Relaxed structures: NiTiO3

In NiTiO3, one Ni atom in 8 was replaced by Sc, Zr or Rh. All runs used one cell of 40 atoms, in which the atoms and the lattice relaxed.

Sc substituting for Ni in NiTiO3 (R-3), 1 in 8, spin-polarized, not the ground state, relaxed in r2SCAN:
{"group": "R3", "cell": {"a": 10.079, "c": 13.833}, "sites": [["Ni", "3a", 0, 0, 0.1505], ["Ni", "9b", 0.0013, 0.4999, 0.8495], ["Ni", "9b", 0.0024, 0.5009, 0.1501], ["O", "9b", 0.0066, 0.657, 0.7477], ["O", "9b", 0.007, 0.1819, 0.0804], ["O", "9b", 0.0072, 0.1567, 0.7457], ["O", "9b", 0.0159, 0.8399, 0.5852], ["O", "9b", 0.0183, 0.3423, 0.5856], ["O", "9b", 0.156, 0.6747, 0.5879], ["O", "9b", 0.1562, 0.1509, 0.2528], ["O", "9b", 0.1727, 0.4899, 0.0798], ["Sc", "3a", 0, 0, 0.8542], ["Ti", "3a", 0, 0, 0.3535], ["Ti", "3a", 0, 0, 0.639], ["Ti", "9b", 0.1651, 0.8307, 0.6896], ["Ti", "9b", 0.1671, 0.341, 0.9801]]}

Sc substituting for Ni in NiTiO3 (R-3), 1 in 8, spin-polarized, not the ground state, relaxed in PBEsol:
{"group": "R3", "cell": {"a": 10.033, "c": 13.69}, "sites": [["Ni", "3a", 0, 0, 0.1517], ["Ni", "9b", 0.0011, 0.5006, 0.1512], ["Ni", "9b", 0.0016, 0.5, 0.8485], ["O", "9b", 0.0052, 0.1559, 0.745], ["O", "9b", 0.0055, 0.6568, 0.7487], ["O", "9b", 0.0074, 0.181, 0.081], ["O", "9b", 0.0144, 0.8376, 0.5842], ["O", "9b", 0.0174, 0.3412, 0.5847], ["O", "9b", 0.1561, 0.6745, 0.5877], ["O", "9b", 0.1563, 0.1511, 0.2528], ["O", "9b", 0.1716, 0.4906, 0.0805], ["Sc", "3a", 0, 0, 0.8531], ["Ti", "3a", 0, 0, 0.3537], ["Ti", "3a", 0, 0, 0.6382], ["Ti", "9b", 0.1647, 0.8311, 0.689], ["Ti", "9b", 0.1665, 0.3399, 0.981]]}

Sc substituting for Ni in NiTiO3 (R-3), 1 in 8, spin-polarized, not the ground state, relaxed in r2SCAN+rVV10:
{"group": "R3", "cell": {"a": 10.058, "c": 13.778}, "sites": [["Ni", "3a", 0, 0, 0.1504], ["Ni", "9b", 0.0012, 0.4998, 0.8497], ["Ni", "9b", 0.0022, 0.5009, 0.15], ["O", "9b", 0.0064, 0.6569, 0.7478], ["O", "9b", 0.0067, 0.1565, 0.7456], ["O", "9b", 0.0071, 0.1817, 0.0805], ["O", "9b", 0.0157, 0.8396, 0.5851], ["O", "9b", 0.0183, 0.3421, 0.5854], ["O", "9b", 0.1558, 0.6748, 0.5877], ["O", "9b", 0.156, 0.1512, 0.2527], ["O", "9b", 0.1723, 0.4898, 0.0801], ["Sc", "3a", 0, 0, 0.8544], ["Ti", "3a", 0, 0, 0.3535], ["Ti", "3a", 0, 0, 0.6389], ["Ti", "9b", 0.1651, 0.8308, 0.6895], ["Ti", "9b", 0.1673, 0.3411, 0.9802]]}

Sc substituting for Ni in NiTiO3 (R-3), 1 in 8, spin-polarized, not the ground state, relaxed in HSE06:
{"group": "R3", "cell": {"a": 10.074, "c": 13.871}, "sites": [["Ni", "3a", 0, 0, 0.1499], ["Ni", "9b", 0.0005, 0.4993, 0.85], ["Ni", "9b", 0.0025, 0.5009, 0.1495], ["O", "9b", 0.0062, 0.1823, 0.0795], ["O", "9b", 0.0078, 0.6572, 0.7462], ["O", "9b", 0.0097, 0.1571, 0.7458], ["O", "9b", 0.0173, 0.8421, 0.5862], ["O", "9b", 0.0193, 0.3436, 0.5868], ["O", "9b", 0.1556, 0.6751, 0.5879], ["O", "9b", 0.156, 0.1515, 0.2531], ["O", "9b", 0.1726, 0.4892, 0.0795], ["Sc", "3a", 0, 0, 0.855], ["Ti", "3a", 0, 0, 0.3525], ["Ti", "3a", 0, 0, 0.6403], ["Ti", "9b", 0.1658, 0.8305, 0.689], ["Ti", "9b", 0.1682, 0.3425, 0.9806]]}

Zr substituting for Ni in NiTiO3 (R-3), 1 in 8, spin-polarized, not the ground state, relaxed in r2SCAN:
{"group": "R3", "cell": {"a": 10.103, "c": 13.897}, "sites": [["Ni", "3a", 0, 0, 0.1499], ["Ni", "9b", 0.0023, 0.5004, 0.8499], ["Ni", "9b", 0.0052, 0.5028, 0.1497], ["O", "9b", 0.0055, 0.1807, 0.0797], ["O", "9b", 0.0068, 0.6568, 0.747], ["O", "9b", 0.0068, 0.1559, 0.7463], ["O", "9b", 0.015, 0.8388, 0.5853], ["O", "9b", 0.0194, 0.3422, 0.586], ["O", "9b", 0.1561, 0.6733, 0.5874], ["O", "9b", 0.1563, 0.1513, 0.2528], ["O", "9b", 0.1725, 0.4903, 0.0798], ["Ti", "3a", 0, 0, 0.3507], ["Ti", "3a", 0, 0, 0.6367], ["Ti", "9b", 0.1646, 0.8303, 0.689], ["Ti", "9b", 0.1666, 0.3454, 0.9828], ["Zr", "3a", 0, 0, 0.8556]]}

Zr substituting for Ni in NiTiO3 (R-3), 1 in 8, spin-polarized, not the ground state, relaxed in PBEsol:
{"group": "R3", "cell": {"a": 10.055, "c": 13.767}, "sites": [["Ni", "3a", 0, 0, 0.1516], ["Ni", "9b", 0.0028, 0.502, 0.1506], ["Ni", "9b", 0.003, 0.5005, 0.849], ["O", "9b", 0.0055, 0.1801, 0.0808], ["O", "9b", 0.0058, 0.1554, 0.7448], ["O", "9b", 0.0061, 0.6567, 0.7481], ["O", "9b", 0.0134, 0.8366, 0.5842], ["O", "9b", 0.0188, 0.3415, 0.5852], ["O", "9b", 0.1561, 0.6724, 0.5879], ["O", "9b", 0.1572, 0.151, 0.2533], ["O", "9b", 0.1714, 0.4914, 0.0801], ["Ti", "3a", 0, 0, 0.3514], ["Ti", "3a", 0, 0, 0.6349], ["Ti", "9b", 0.1645, 0.8301, 0.6883], ["Ti", "9b", 0.1657, 0.344, 0.9839], ["Zr", "3a", 0, 0, 0.8537]]}

Zr substituting for Ni in NiTiO3 (R-3), 1 in 8, spin-polarized, not the ground state, relaxed in r2SCAN+rVV10:
{"group": "R3", "cell": {"a": 10.082, "c": 13.841}, "sites": [["Ni", "3a", 0, 0, 0.1498], ["Ni", "9b", 0.0022, 0.5002, 0.85], ["Ni", "9b", 0.0049, 0.5029, 0.1496], ["O", "9b", 0.0057, 0.1805, 0.0798], ["O", "9b", 0.0062, 0.1556, 0.7462], ["O", "9b", 0.0066, 0.6567, 0.7472], ["O", "9b", 0.0147, 0.8383, 0.5852], ["O", "9b", 0.0195, 0.3421, 0.5858], ["O", "9b", 0.1557, 0.6732, 0.5872], ["O", "9b", 0.1561, 0.1516, 0.2527], ["O", "9b", 0.1722, 0.4903, 0.0802], ["Ti", "3a", 0, 0, 0.3507], ["Ti", "3a", 0, 0, 0.6366], ["Ti", "9b", 0.1646, 0.8304, 0.6889], ["Ti", "9b", 0.1668, 0.3455, 0.983], ["Zr", "3a", 0, 0, 0.8558]]}

Zr substituting for Ni in NiTiO3 (R-3), 1 in 8, spin-polarized, not the ground state, relaxed in HSE06:
{"group": "R3", "cell": {"a": 10.098, "c": 13.931}, "sites": [["Ni", "3a", 0, 0, 0.151], ["Ni", "9b", 0.0045, 0.5024, 0.1495], ["Ni", "9b", 0.1644, 0.3336, 0.1832], ["O", "9b", 0.0034, 0.8472, 0.2521], ["O", "9b", 0.0038, 0.1807, 0.0794], ["O", "9b", 0.0074, 0.6561, 0.745], ["O", "9b", 0.011, 0.1567, 0.7464], ["O", "9b", 0.0164, 0.8417, 0.5861], ["O", "9b", 0.0211, 0.3432, 0.5872], ["O", "9b", 0.1567, 0.6751, 0.5865], ["O", "9b", 0.1704, 0.4903, 0.081], ["Ti", "3a", 0, 0, 0.3487], ["Ti", "3a", 0, 0, 0.6377], ["Ti", "9b", 0.1664, 0.8291, 0.6888], ["Ti", "9b", 0.1698, 0.3515, 0.9831], ["Zr", "3a", 0, 0, 0.8571]]}

Rh substituting for Ni in NiTiO3 (R-3), 1 in 8, spin-polarized, not the ground state, relaxed in r2SCAN (doubtful):
{"group": "R3", "cell": {"a": 10.072, "c": 13.769}, "sites": [["Ni", "3a", 0, 0, 0.1507], ["Ni", "9b", 0.0007, 0.5004, 0.8496], ["Ni", "9b", 0.0034, 0.5015, 0.1507], ["O", "9b", 0.0047, 0.1589, 0.7465], ["O", "9b", 0.0061, 0.6571, 0.7478], ["O", "9b", 0.0096, 0.1828, 0.0806], ["O", "9b", 0.0159, 0.3399, 0.5867], ["O", "9b", 0.016, 0.8403, 0.5859], ["O", "9b", 0.1568, 0.1499, 0.2529], ["O", "9b", 0.1591, 0.6763, 0.5873], ["O", "9b", 0.175, 0.4907, 0.0807], ["Rh", "3a", 0, 0, 0.8439], ["Ti", "3a", 0, 0, 0.3559], ["Ti", "3a", 0, 0, 0.642], ["Ti", "9b", 0.1666, 0.8305, 0.6892], ["Ti", "9b", 0.1667, 0.3352, 0.9779]]}

Rh substituting for Ni in NiTiO3 (R-3), 1 in 8, spin-polarized, not the ground state, relaxed in PBEsol:
{"group": "R3", "cell": {"a": 10.029, "c": 13.588}, "sites": [["Ni", "3a", 0, 0, 0.1516], ["Ni", "9b", 0.0008, 0.5006, 0.8484], ["Ni", "9b", 0.0048, 0.5027, 0.1515], ["O", "9b", 0.0033, 0.1569, 0.7495], ["O", "9b", 0.0056, 0.6577, 0.7474], ["O", "9b", 0.0092, 0.1814, 0.0813], ["O", "9b", 0.0145, 0.337, 0.5866], ["O", "9b", 0.0146, 0.8384, 0.5854], ["O", "9b", 0.1576, 0.1515, 0.252], ["O", "9b", 0.1626, 0.6761, 0.586], ["O", "9b", 0.1732, 0.4903, 0.0808], ["Rh", "3a", 0, 0, 0.8435], ["Ti", "3a", 0, 0, 0.3537], ["Ti", "3a", 0, 0, 0.6413], ["Ti", "9b", 0.165, 0.3362, 0.9789], ["Ti", "9b", 0.1666, 0.8304, 0.6888]]}

Rh substituting for Ni in NiTiO3 (R-3), 1 in 8, spin-polarized, not the ground state, relaxed in r2SCAN+rVV10:
{"group": "R3", "cell": {"a": 10.058, "c": 13.703}, "sites": [["Ni", "3a", 0, 0, 0.1504], ["Ni", "9b", 0.0008, 0.5005, 0.8498], ["Ni", "9b", 0.0042, 0.5018, 0.1505], ["O", "9b", 0.004, 0.1597, 0.7464], ["O", "9b", 0.006, 0.6568, 0.7483], ["O", "9b", 0.0099, 0.1826, 0.0805], ["O", "9b", 0.0158, 0.8402, 0.586], ["O", "9b", 0.0159, 0.3399, 0.5863], ["O", "9b", 0.1565, 0.1499, 0.2529], ["O", "9b", 0.158, 0.6765, 0.587], ["O", "9b", 0.1748, 0.4906, 0.0809], ["Rh", "3a", 0, 0, 0.844], ["Ti", "3a", 0, 0, 0.3559], ["Ti", "3a", 0, 0, 0.6431], ["Ti", "9b", 0.1668, 0.8309, 0.6889], ["Ti", "9b", 0.167, 0.3351, 0.9779]]}
